Relaxed structures: PtNi3Al4

One point defect at a time was put into PtNi3Al4: Ni vacancy (next to 8 Al, 5 Ni and 1 Pt); Pt vacancy; Ni-on-Pt antisite. The perfect cell has 32 atoms. Its lattice was held, and the atoms relaxed.

PtNi3Al4 (I4/mmm), relaxed in r2SCAN:
{"group": "I4/mmm", "cell": {"a": 4.111, "c": 23.611}, "sites": [["Al", "4c", 0, 0.5, 0], ["Al", "4d", 0, 0.5, 0.25], ["Al", "8g", 0, 0.5, 0.1193], ["Ni", "4e", 0, 0, 0.0592], ["Ni", "4e", 0, 0, 0.3177], ["Ni", "4e", 0, 0, 0.4398], ["Pt", "4e", 0, 0, 0.186]]}

PtNi3Al4 (I4/mmm), relaxed in PBEsol:
{"group": "I4/mmm", "cell": {"a": 4.106, "c": 23.598}, "sites": [["Al", "4c", 0, 0.5, 0], ["Al", "4d", 0, 0.5, 0.25], ["Al", "8g", 0, 0.5, 0.1194], ["Ni", "4e", 0, 0, 0.0593], ["Ni", "4e", 0, 0, 0.3175], ["Ni", "4e", 0, 0, 0.4398], ["Pt", "4e", 0, 0, 0.1859]]}

A neutral Ni vacancy (next to 8 Al, 5 Ni and 1 Pt) in PtNi3Al4 (I4/mmm), 32-atom cell, relaxed in r2SCAN:
31
Lattice="-4.1106 4.1106 0 -4.1106 -4.1106 0 2.0553 2.0553 11.8054" pbc="T T T"
Ni 0 0 1.333
Ni -2.055 -2.055 1.389
Ni -4.111 0 1.448
Ni -2.055 2.055 1.384
Al -4.121 -2.08 2.805
Al -6.191 -0.01 2.805
Al -2.03 0.01 2.805
Al -4.1 2.08 2.805
Ni -2.055 -2.055 4.241
Pt -4.111 0 4.342
Pt 0 0 4.429
Ni -2.055 2.055 4.374
Al -4.081 -2.039 5.91
Al -6.149 0.03 5.91
Al -2.072 -0.03 5.91
Al -4.14 2.039 5.91
Pt -2.055 2.055 7.369
Pt -2.055 -2.055 7.492
Ni 0 0 7.531
Ni -4.111 0 7.561
Al -2.053 0.043 9.015
Al -4.067 2.057 9.015
Al -0.043 2.053 9.015
Al -2.057 4.067 9.015
Ni -2.055 -2.055 10.405
Ni -4.111 0 10.382
Ni 0 0 10.384
Al -2.055 0.043 11.775
Al -4.067 2.055 11.775
Al -0.043 2.055 11.775
Al -2.055 4.067 11.775

A neutral Ni vacancy (next to 8 Al, 5 Ni and 1 Pt) in PtNi3Al4 (I4/mmm), 32-atom cell, relaxed in PBEsol:
31
Lattice="-4.1061 4.1061 0 -4.1061 -4.1061 0 2.0531 2.0531 11.799" pbc="T T T"
Ni 0 0 1.327
Ni -2.053 -2.053 1.39
Ni -4.106 0 1.45
Ni -2.053 2.053 1.378
Al -4.118 -2.081 2.804
Al -6.187 -0.012 2.804
Al -2.025 0.012 2.804
Al -4.094 2.081 2.804
Ni -2.053 -2.053 4.238
Pt -4.106 0 4.333
Pt 0 0 4.43
Ni -2.053 2.053 4.385
Al -4.073 -2.034 5.908
Al -6.14 0.033 5.908
Al -2.072 -0.033 5.908
Al -4.139 2.034 5.908
Pt -2.053 2.053 7.361
Pt -2.053 -2.053 7.497
Ni 0 0 7.517
Ni -4.106 0 7.56
Al -2.05 0.048 9.01
Al -0.048 2.05 9.01
Al -4.059 2.056 9.01
Al -2.056 4.059 9.01
Ni -2.053 -2.053 10.397
Ni -4.106 0 10.376
Ni 0 0 10.378
Al -2.053 0.046 11.767
Al -4.06 2.053 11.767
Al -0.046 2.053 11.767
Al -2.053 4.06 11.767

A neutral Pt vacancy in PtNi3Al4 (I4/mmm), 32-atom cell, relaxed in r2SCAN:
31
Lattice="-4.1106 4.1106 0 -4.1106 -4.1106 0 2.0553 2.0553 11.8054" pbc="T T T"
Ni -2.055 -2.055 1.394
Ni -4.111 0 1.364
Ni 0 0 1.42
Ni -2.055 2.055 1.463
Al -4.09 -2.052 2.846
Al -6.163 0.021 2.846
Al -2.058 -0.021 2.846
Al -4.131 2.052 2.846
Ni -2.055 2.055 4.343
Pt -4.111 0 4.428
Pt 0 0 4.44
Ni -2.055 -2.055 4.477
Al -2.057 0.096 5.997
Al -4.014 2.054 5.997
Al -0.096 2.057 5.997
Al -2.054 4.014 5.997
Pt -2.055 -2.055 7.407
Ni -4.111 0 7.464
Ni 0 0 7.465
Al -2.057 0.083 8.897
Al -4.028 2.054 8.897
Al -0.083 2.057 8.897
Al -2.054 4.028 8.897
Ni -2.055 -2.055 10.288
Ni -4.111 0 10.32
Ni 0 0 10.315
Ni -2.055 2.055 10.413
Al -2.061 -0.022 11.779
Al -4.132 2.049 11.779
Al 0.022 2.061 11.779
Al -2.049 4.132 11.779

A neutral Pt vacancy in PtNi3Al4 (I4/mmm), 32-atom cell, relaxed in PBEsol:
31
Lattice="-4.1061 4.1061 0 -4.1061 -4.1061 0 2.0531 2.0531 11.799" pbc="T T T"
Ni -2.053 -2.053 1.389
Ni -4.106 0 1.36
Ni 0 0 1.426
Ni -2.053 2.053 1.466
Al -4.083 -2.048 2.846
Al -6.154 0.023 2.846
Al -2.058 -0.023 2.846
Al -4.129 2.048 2.846
Ni -2.053 2.053 4.337
Pt -4.106 0 4.429
Pt 0 0 4.433
Ni -2.053 -2.053 4.489
Al -2.054 0.097 5.994
Al -4.009 2.053 5.994
Al -0.097 2.054 5.994
Al -2.053 4.009 5.994
Pt -2.053 -2.053 7.404
Ni -4.106 0 7.458
Ni 0 0 7.459
Al -2.054 0.085 8.89
Al -4.021 2.052 8.89
Al -0.085 2.054 8.89
Al -2.052 4.021 8.89
Ni -2.053 -2.053 10.275
Ni -4.106 0 10.312
Ni 0 0 10.31
Ni -2.053 2.053 10.409
Al -2.06 -0.024 11.772
Al -4.13 2.046 11.772
Al 0.024 2.06 11.772
Al -2.046 4.13 11.772

A neutral Ni-on-Pt antisite in PtNi3Al4 (I4/mmm), 32-atom cell, relaxed in r2SCAN:
32
Lattice="-4.1106 4.1106 0 -4.1106 -4.1106 0 2.0553 2.0553 11.8054" pbc="T T T"
Ni -2.055 -2.055 1.414
Ni -4.111 0 1.383
Ni 0 0 1.4
Ni -2.055 2.055 1.434
Al -4.099 -2.054 2.834
Al -6.165 0.012 2.834
Al -2.057 -0.012 2.834
Al -4.122 2.054 2.834
Ni -2.055 2.055 4.314
Ni -2.055 -2.055 4.42
Pt -4.111 0 4.413
Pt 0 0 4.417
Al -2.056 0.066 5.962
Al -4.044 2.055 5.962
Al -0.066 2.056 5.962
Al -2.055 4.044 5.962
Pt -2.055 -2.055 7.401
Ni -2.055 2.055 7.449
Ni -4.111 0 7.478
Ni 0 0 7.477
Al -2.056 0.045 8.932
Al -4.065 2.055 8.932
Al -0.045 2.056 8.932
Al -2.055 4.065 8.932
Ni -2.055 -2.055 10.335
Ni -4.111 0 10.36
Ni 0 0 10.352
Ni -2.055 2.055 10.389
Al -2.056 -0.009 11.788
Al -4.119 2.054 11.788
Al 0.009 2.056 11.788
Al -2.054 4.119 11.788

A neutral Ni-on-Pt antisite in PtNi3Al4 (I4/mmm), 32-atom cell, relaxed in PBEsol:
32
Lattice="-4.1061 4.1061 0 -4.1061 -4.1061 0 2.0531 2.0531 11.799" pbc="T T T"
Ni -2.053 -2.053 1.41
Ni -4.106 0 1.383
Ni 0 0 1.403
Ni -2.053 2.053 1.435
Al -4.092 -2.051 2.834
Al -6.157 0.014 2.834
Al -2.055 -0.014 2.834
Al -4.12 2.051 2.834
Ni -2.053 2.053 4.309
Ni -2.053 -2.053 4.428
Pt -4.106 0 4.41
Pt 0 0 4.412
Al -2.053 0.066 5.957
Al -4.04 2.053 5.957
Al -0.066 2.053 5.957
Al -2.053 4.04 5.957
Pt -2.053 -2.053 7.398
Ni -2.053 2.053 7.444
Ni -4.106 0 7.47
Ni 0 0 7.47
Al -2.054 0.045 8.926
Al -4.061 2.053 8.926
Al -0.045 2.054 8.926
Al -2.053 4.061 8.926
Ni -2.053 -2.053 10.326
Ni 0 0 10.347
Ni -4.106 0 10.353
Ni -2.053 2.053 10.385
Al -2.055 -0.01 11.781
Al -4.116 2.051 11.781
Al 0.01 2.055 11.781
Al -2.051 4.116 11.781
